Relaxed structures: SnGeBi4Te8

Sheets with different numbers of (100) layers were taken from layered SnGeBi4Te8, stacked as in the bulk. Indices refer to the conventional cell of the ordered crystal (C2/m). On the hexagonal axes of the simpler crystal in which Ge and Sn aren't told apart, (100) is of the type {0001}. Each sheet stands free in vacuum, and its atoms and in-plane lattice relaxed.

A sheet of SnGeBi4Te8 (C2/m), 1 layer, relaxed in rVV10:
14
Lattice="4.4412 0 0 0 7.7054 0 0 0 24.2702" pbc="T T F"
Te 2.221 3.881 6.5
Te 0 7.671 6.458
Bi 2.221 1.271 8.191
Bi 0 5.149 8.241
Te 0 2.493 10.306
Te 2.221 6.5 10.367
Ge 0 0 12.135
Sn 2.221 3.853 12.135
Te 2.221 1.206 13.903
Te 0 5.213 13.965
Bi 0 2.557 16.029
Bi 2.221 6.435 16.08
Te 0 0.034 17.812
Te 2.221 3.825 17.77

A sheet of SnGeBi4Te8 (C2/m), 2 layers, relaxed in rVV10:
28
Lattice="4.4552 0 0 0 7.7319 0 0 0 38.2833" pbc="T T F"
Te 0 7.69 6.444
Te 2.228 3.889 6.486
Bi 2.228 1.261 8.165
Bi 0 5.15 8.222
Te 0 2.5 10.275
Te 2.228 6.52 10.343
Sn 2.228 3.844 12.09
Ge 0 7.702 12.104
Te 2.228 1.213 13.871
Te 0 5.23 13.921
Bi 0 2.552 15.987
Bi 2.228 6.443 16.015
Te 2.228 3.844 17.736
Te 0 0.019 17.762
Te 2.228 1.296 20.522
Te 0 5.203 20.547
Bi 0 2.604 22.268
Bi 2.228 6.495 22.297
Te 0 0.102 24.413
Te 2.228 3.817 24.363
Ge 2.228 1.344 26.179
Sn 0 5.203 26.193
Te 0 2.527 27.94
Te 2.228 6.547 28.008
Bi 0 0.054 30.118
Bi 2.228 3.897 30.062
Te 2.228 1.357 31.839
Te 0 5.158 31.798
